Relaxed structures: Ga4SnSb2Te

In Ga4SnSb2Te, one Te atom in 4 was replaced by P, As or I. All runs used one cell of 32 atoms, in which the atoms and the lattice relaxed.

P substituting for Te in Ga4SnSb2Te (I-42m), 1 in 4, relaxed in r2SCAN:
{"group": "I-4m2", "cell": {"a": 8.621, "c": 24.613}, "sites": [["Ga", "8i", 0, 0.2327, 0.4447], ["Ga", "8i", 0, 0.2388, 0.6871], ["Ga", "8i", 0, 0.2446, 0.1839], ["Ga", "8i", 0, 0.2632, 0.9365], ["P", "2b", 0, 0, 0.5], ["Sb", "16j", 0.2438, 0.2468, 0.3772], ["Sn", "4e", 0, 0, 0.2471], ["Sn", "4f", 0, 0.5, 0.0026], ["Te", "2a", 0, 0, 0], ["Te", "2c", 0, 0.5, 0.25], ["Te", "2d", 0, 0.5, 0.75]]}

P substituting for Te in Ga4SnSb2Te (I-42m), 1 in 4, relaxed in PBEsol:
{"group": "I-4m2", "cell": {"a": 8.589, "c": 24.493}, "sites": [["Ga", "8i", 0, 0.232, 0.4447], ["Ga", "8i", 0, 0.2394, 0.6872], ["Ga", "8i", 0, 0.2452, 0.1839], ["Ga", "8i", 0, 0.2628, 0.9367], ["P", "2b", 0, 0, 0.5], ["Sb", "16j", 0.2436, 0.2468, 0.3773], ["Sn", "4e", 0, 0, 0.2471], ["Sn", "4f", 0, 0.5, 0.0031], ["Te", "2a", 0, 0, 0], ["Te", "2c", 0, 0.5, 0.25], ["Te", "2d", 0, 0.5, 0.75]]}

P substituting for Te in Ga4SnSb2Te (I-42m), 1 in 4, relaxed in HSE06:
{"group": "I-4m2", "cell": {"a": 8.645, "c": 24.602}, "sites": [["Ga", "8i", 0, 0.2327, 0.4447], ["Ga", "8i", 0, 0.2391, 0.687], ["Ga", "8i", 0, 0.2447, 0.1839], ["Ga", "8i", 0, 0.2626, 0.9365], ["P", "2b", 0, 0, 0.5], ["Sb", "16j", 0.2438, 0.2469, 0.3772], ["Sn", "4e", 0, 0, 0.2472], ["Sn", "4f", 0, 0.5, 0.0026], ["Te", "2a", 0, 0, 0], ["Te", "2c", 0, 0.5, 0.25], ["Te", "2d", 0, 0.5, 0.75]]}

As substituting for Te in Ga4SnSb2Te (I-42m), 1 in 4, relaxed in r2SCAN:
{"group": "I-4m2", "cell": {"a": 8.644, "c": 24.678}, "sites": [["As", "2b", 0, 0, 0.5], ["Ga", "8i", 0, 0.2388, 0.4425], ["Ga", "8i", 0, 0.2398, 0.6866], ["Ga", "8i", 0, 0.2427, 0.1849], ["Ga", "8i", 0, 0.2626, 0.9368], ["Sb", "16j", 0.2457, 0.2484, 0.3766], ["Sn", "4e", 0, 0, 0.2485], ["Sn", "4f", 0, 0.5, 0.0023], ["Te", "2a", 0, 0, 0], ["Te", "2c", 0, 0.5, 0.25], ["Te", "2d", 0, 0.5, 0.75]]}

As substituting for Te in Ga4SnSb2Te (I-42m), 1 in 4, relaxed in PBEsol:
{"group": "I-4m2", "cell": {"a": 8.614, "c": 24.553}, "sites": [["As", "2b", 0, 0, 0.5], ["Ga", "8i", 0, 0.2382, 0.4424], ["Ga", "8i", 0, 0.2406, 0.6867], ["Ga", "8i", 0, 0.2432, 0.1851], ["Ga", "8i", 0, 0.2621, 0.937], ["Sb", "16j", 0.2456, 0.2485, 0.3767], ["Sn", "4e", 0, 0, 0.2486], ["Sn", "4f", 0, 0.5, 0.0027], ["Te", "2a", 0, 0, 0], ["Te", "2c", 0, 0.5, 0.25], ["Te", "2d", 0, 0.5, 0.75]]}

As substituting for Te in Ga4SnSb2Te (I-42m), 1 in 4, relaxed in HSE06:
{"group": "I-4m2", "cell": {"a": 8.668, "c": 24.671}, "sites": [["As", "2b", 0, 0, 0.5], ["Ga", "8i", 0, 0.2387, 0.4425], ["Ga", "8i", 0, 0.24, 0.6866], ["Ga", "8i", 0, 0.2429, 0.1849], ["Ga", "8i", 0, 0.2621, 0.9368], ["Sb", "16j", 0.2457, 0.2484, 0.3766], ["Sn", "4e", 0, 0, 0.2485], ["Sn", "4f", 0, 0.5, 0.0023], ["Te", "2a", 0, 0, 0], ["Te", "2c", 0, 0.5, 0.25], ["Te", "2d", 0, 0.5, 0.75]]}

I substituting for Te in Ga4SnSb2Te (I-42m), 1 in 4, relaxed in r2SCAN:
{"group": "I-4m2", "cell": {"a": 8.778, "c": 24.946}, "sites": [["Ga", "8i", 0, 0.2396, 0.1878], ["Ga", "8i", 0, 0.2407, 0.6872], ["Ga", "8i", 0, 0.2565, 0.9366], ["Ga", "8i", 0, 0.2781, 0.4314], ["I", "2b", 0, 0, 0.5], ["Sb", "16j", 0.2473, 0.2495, 0.8738], ["Sn", "4e", 0, 0, 0.2507], ["Sn", "4f", 0, 0.5, 0.5019], ["Te", "2a", 0, 0, 0], ["Te", "2c", 0, 0.5, 0.25], ["Te", "2d", 0, 0.5, 0.75]]}

I substituting for Te in Ga4SnSb2Te (I-42m), 1 in 4, relaxed in PBEsol:
{"group": "I-4m2", "cell": {"a": 8.748, "c": 24.792}, "sites": [["Ga", "8i", 0, 0.2408, 0.1878], ["Ga", "8i", 0, 0.2414, 0.6873], ["Ga", "8i", 0, 0.2556, 0.9365], ["Ga", "8i", 0, 0.2763, 0.4319], ["I", "2b", 0, 0, 0.5], ["Sb", "16j", 0.2474, 0.2497, 0.8738], ["Sn", "4e", 0, 0, 0.2505], ["Sn", "4f", 0, 0.5, 0.5021], ["Te", "2a", 0, 0, 0], ["Te", "2c", 0, 0.5, 0.25], ["Te", "2d", 0, 0.5, 0.75]]}

I substituting for Te in Ga4SnSb2Te (I-42m), 1 in 4, relaxed in HSE06:
{"group": "I-4m2", "cell": {"a": 8.783, "c": 25.046}, "sites": [["Ga", "8i", 0, 0.2394, 0.1879], ["Ga", "8i", 0, 0.2409, 0.687], ["Ga", "8i", 0, 0.2564, 0.9366], ["Ga", "8i", 0, 0.2782, 0.4314], ["I", "2b", 0, 0, 0.5], ["Sb", "16j", 0.2471, 0.2493, 0.8738], ["Sn", "4e", 0, 0, 0.2508], ["Sn", "4f", 0, 0.5, 0.5018], ["Te", "2a", 0, 0, 0], ["Te", "2c", 0, 0.5, 0.25], ["Te", "2d", 0, 0.5, 0.75]]}
